Crystal record: TbFe3Si2 (P6/mmm)

The starting structure is that of ErRh3Si2 (Imma), with Er replaced by Tb, and Rh replaced by Fe.

VASP relaxed the atoms and the lattice in PBE, with PBE PAW potentials (Si, Fe_pv, Tb_3), a 520 eV cutoff, Gaussian smearing of 0.1 eV and 5×4×3 k-points along the computed cell's own vectors. The spins are collinear and spin–orbit coupling is left out, so no moment has an orbital part. An atom's moment is the part within a sphere round it, so the atoms' moments needn't add up to the cell's. In a test, such moments on V to Ni lay typically 0.2 to 0.4 μB from measured ordered moments. In a test, a search of spin orders like the one below ended with antiparallel spins for three in four known antiferromagnets, and with parallel ones for seven in eight ferromagnets.

Computing times, on virtual CPUs of a shared Intel Xeon server
Method | k-points | Work | Runs | Total CPU time
PBE (VASP) | 5×4×3 | 1 cell of 24 atoms, relaxed | 10 | 15 h
A total includes any relaxation, mostly from another method's geometry, and further runs for band edges, spin states, other properties or references, whose cells and meshes can differ.

The 4f electrons of Tb are frozen in the core, as in Tb³⁺, so no computed moment includes theirs. By Hund's rules the free ion has 9 μB, from spin and orbit together, and a crystal's field can lower that. The PBE formation energy is against the pure elements, each relaxed by the same method, and has no fitted corrections. In a test on known compounds, such values lay typically 0.05 eV per atom from measured enthalpies, and over 0.18 in one case of ten. It doesn't show whether the crystal is stable against other compounds.

The crystal is hexagonal (P6/mmm). Its 24-atom cell in POSCAR format:
TbFe3Si2
1.0
0 0 -5.1456
7.4318 0 0
0 -8.9125 0
Si Fe Tb
8 12 4
Direct
0.75 0.5 0.9167
0.75 0.5 0.5833
0.75 0 0.5833
0.75 0 0.9167
0.25 0 0.4167
0.25 0 0.0833
0.25 0.5 0.0833
0.25 0.5 0.4167
0.5 0.25 0
0 0.25 0.5
0.75 0.25 0.75
0.75 0.75 0.75
0 0.75 0
0 0.25 0
0 0.75 0.5
0.5 0.75 0
0.25 0.75 0.25
0.25 0.25 0.25
0.5 0.25 0.5
0.5 0.75 0.5
0.25 0.5 0.75
0.25 0 0.75
0.75 0 0.25
0.75 0.5 0.25

Spin moments in μB, without the 4f electrons of Tb, in the same order of atoms:
PBE: 0.00 0.00 0.00 0.00 0.00 0.00 0.00 0.00 1.61 1.61 1.60 −1.60 −1.61 1.61 −1.61 −1.61 −1.60 1.60 1.61 −1.61 0.00 0.00 0.00 0.00

Property | Method and value
Net spin moment of the 24-atom cell, without the 4f electrons of Tb | PBE gives 0.00 μB
Formation energy | PBE gives −0.544 eV/atom
Volume | PBE gives 14.20 Å³ per atom

In PBE the state given has antiparallel spins that cancel, and no gap or one of under 0.1 eV. Its spins started with sizes of 3 μB on Fe. The cell was doubled to hold this order. The crystal was first relaxed from a start with parallel spins, and two other patterns of signs were then tried at that geometry. The lower lay 24 meV per atom of Fe below the first state, so it was relaxed in its turn and is the one given. The first had parallel spins, with a net moment of 13.45 μB for this cell. An order that wasn't tried may lie lower. The relaxation kept the symmetry of the atoms and their starting spins. Any distortions of under 0.02 Å were then averaged out. The crystal started in the space group Imma and ended in P6/mmm. That change may belong to this one state at 0 K, and need not be seen in a sample.